Relaxed structures: Ga5AlSb6

In Ga5AlSb6, every Sb atom was replaced by N, P or As. Each began in the structure of Ga5AlSb6, and the atoms and the lattice relaxed within its symmetry.

Ga5AlSb6 (C222), relaxed in r2SCAN:
{"group": "C222", "cell": {"a": 6.142, "b": 18.41, "c": 6.142}, "sites": [["Al", "2d", 0, 0, 0.5], ["Ga", "2b", 0, 0.5, 0], ["Ga", "4g", 0, 0.1671, 0], ["Ga", "4h", 0, 0.3332, 0.5], ["Sb", "4k", 0.25, 0.25, 0.7493], ["Sb", "8l", 0.2492, 0.4163, 0.249]]}

Ga5AlSb6 (C222), relaxed in r2SCAN0:
{"group": "C222", "cell": {"a": 6.103, "b": 18.314, "c": 6.103}, "sites": [["Al", "2d", 0, 0, 0.5], ["Ga", "2b", 0, 0.5, 0], ["Ga", "4g", 0, 0.1671, 0], ["Ga", "4h", 0, 0.3332, 0.5], ["Sb", "4k", 0.25, 0.25, 0.7492], ["Sb", "8l", 0.2491, 0.4163, 0.2489]]}

Ga5AlSb6 (C222), relaxed in HSE06:
{"group": "C222", "cell": {"a": 6.145, "b": 18.436, "c": 6.145}, "sites": [["Al", "2d", 0, 0, 0.5], ["Ga", "2b", 0, 0.5, 0], ["Ga", "4g", 0, 0.1669, 0], ["Ga", "4h", 0, 0.3333, 0.5], ["Sb", "4k", 0.25, 0.25, 0.7495], ["Sb", "8l", 0.2495, 0.4165, 0.2493]]}

Ga5AlN6 (C222), relaxed in r2SCAN0:
{"group": "C222", "cell": {"a": 4.451, "b": 13.35, "c": 4.451}, "sites": [["Al", "2d", 0, 0, 0.5], ["Ga", "2b", 0, 0.5, 0], ["Ga", "4g", 0, 0.1656, 0], ["Ga", "4h", 0, 0.334, 0.5], ["N", "4k", 0.25, 0.25, 0.7512], ["N", "8l", 0.2447, 0.0813, 0.2556]]}

Ga5AlN6 (C222), relaxed in HSE06:
{"group": "C222", "cell": {"a": 4.476, "b": 13.424, "c": 4.476}, "sites": [["Al", "2d", 0, 0, 0.5], ["Ga", "2b", 0, 0.5, 0], ["Ga", "4g", 0, 0.1656, 0], ["Ga", "4h", 0, 0.3341, 0.5], ["N", "4k", 0.25, 0.25, 0.7512], ["N", "8l", 0.2445, 0.0812, 0.2558]]}

Ga5AlP6 (C222), relaxed in r2SCAN:
{"group": "C222", "cell": {"a": 5.457, "b": 16.367, "c": 5.457}, "sites": [["Al", "2d", 0, 0, 0.5], ["Ga", "2b", 0, 0.5, 0], ["Ga", "4g", 0, 0.1669, 0], ["Ga", "4h", 0, 0.3333, 0.5], ["P", "4k", 0.25, 0.25, 0.7496], ["P", "8l", 0.2499, 0.4166, 0.2498]]}

Ga5AlP6 (C222), relaxed in PBEsol:
{"group": "C222", "cell": {"a": 5.445, "b": 16.33, "c": 5.445}, "sites": [["Al", "2d", 0, 0, 0.5], ["Ga", "2b", 0, 0.5, 0], ["Ga", "4g", 0, 0.1669, 0], ["Ga", "4h", 0, 0.3333, 0.5], ["P", "4k", 0.25, 0.25, 0.7495], ["P", "8l", 0.2497, 0.4165, 0.2495]]}

Ga5AlP6 (C222), relaxed in r2SCAN0:
{"group": "C222", "cell": {"a": 5.439, "b": 16.319, "c": 5.439}, "sites": [["Al", "2d", 0, 0, 0.5], ["Ga", "2b", 0, 0.5, 0], ["Ga", "4g", 0, 0.1669, 0], ["Ga", "4h", 0, 0.3333, 0.5], ["P", "4k", 0.25, 0.25, 0.7497], ["P", "8l", 0.2498, 0.4166, 0.2498]]}

Ga5AlP6 (C222), relaxed in HSE06:
{"group": "C222", "cell": {"a": 5.467, "b": 16.402, "c": 5.467}, "sites": [["Al", "2d", 0, 0, 0.5], ["Ga", "2b", 0, 0.5, 0], ["Ga", "4g", 0, 0.1668, 0], ["Ga", "4h", 0, 0.3333, 0.5], ["P", "4k", 0.25, 0.25, 0.7498], ["P", "8l", 0.2498, 0.0833, 0.2502]]}

Ga5AlAs6 (C222), relaxed in r2SCAN:
{"group": "C222", "cell": {"a": 5.67, "b": 17.001, "c": 5.67}, "sites": [["Al", "2d", 0, 0, 0.5], ["As", "4k", 0.25, 0.25, 0.7496], ["As", "8l", 0.2499, 0.0833, 0.25], ["Ga", "2b", 0, 0.5, 0], ["Ga", "4g", 0, 0.1668, 0], ["Ga", "4h", 0, 0.3333, 0.5]]}

Ga5AlAs6 (C222), relaxed in PBEsol:
{"group": "C222", "cell": {"a": 5.664, "b": 16.977, "c": 5.664}, "sites": [["Al", "2d", 0, 0, 0.5], ["As", "4k", 0.25, 0.25, 0.7495], ["As", "8l", 0.2499, 0.4166, 0.2498], ["Ga", "2b", 0, 0.5, 0], ["Ga", "4g", 0, 0.1669, 0], ["Ga", "4h", 0, 0.3333, 0.5]]}

Ga5AlAs6 (C222), relaxed in r2SCAN0:
{"group": "C222", "cell": {"a": 5.642, "b": 16.929, "c": 5.642}, "sites": [["Al", "2d", 0, 0, 0.5], ["As", "4k", 0.25, 0.25, 0.7496], ["As", "8l", 0.25, 0.4166, 0.2499], ["Ga", "2b", 0, 0.5, 0], ["Ga", "4g", 0, 0.1668, 0], ["Ga", "4h", 0, 0.3333, 0.5]]}

Ga5AlAs6 (C222), relaxed in HSE06:
{"group": "C222", "cell": {"a": 5.683, "b": 17.05, "c": 5.683}, "sites": [["Al", "2d", 0, 0, 0.5], ["As", "4k", 0.25, 0.25, 0.7498], ["As", "8l", 0.2497, 0.0832, 0.2503], ["Ga", "2b", 0, 0.5, 0], ["Ga", "4g", 0, 0.1667, 0], ["Ga", "4h", 0, 0.3333, 0.5]]}
